Computed properties of Li4Ag2ZnSn (R3m)

This crystal was modelled from Li4Ag2ZnGe (R3m; itself made from Li2AgAl by substitution) by replacing Ge by Sn.

Structure relaxed by PBEsol in the program VASP. Relaxed separately: the machine-learned potential MACE-MPA-0.

Computing times, on virtual CPUs of a shared server
Method | k-points | One run
PBEsol (VASP) | 10×10×10 | 4.9 min on 1 CPU
revTPSS (VASP) | 10×10×10 | 7.8 min on 2 CPUs
MACE-MPA-0 | n/a | under 1 s on 1 CPU
One run is the wall time to compute the 8-atom cell from scratch, at fixed geometry with those k-points, plus any analysis of its bands, orbitals and charges, which differs between methods.

The density of states is a broadened average over interpolated bands, and can be 20% or more from the value at the Fermi level itself.

{"space_group": "R3m (No. 160, hexagonal axes)", "abc_angstrom": [4.488, 4.488, 21.973], "angles": [90, 90, 120], "sites": [["Li", "3a", 0, 0, 0.1201], ["Li", "3a", 0, 0, 0.7527], ["Li", "3a", 0, 0, 0.6294], ["Li", "3a", 0, 0, 0.248], ["Zn", "3a", 0, 0, 0.9993], ["Sn", "3a", 0, 0, 0.5005], ["Ag", "3a", 0, 0, 0.3718], ["Ag", "3a", 0, 0, 0.8782]]}

Property | PBEsol | MACE-MPA-0
Formation energy (eV/atom) | −0.301 | −0.295
Volume per atom (Å³) | 15.97 | 16.95
Bulk modulus (GPa) | n/a | 41
Density of states at E_F (states/eV per atom) | 0.27 | n/a

It has no band gap in PBEsol.

At 0 K, MACE-MPA-0 finds no imaginary vibration in a supercell of 64 atoms.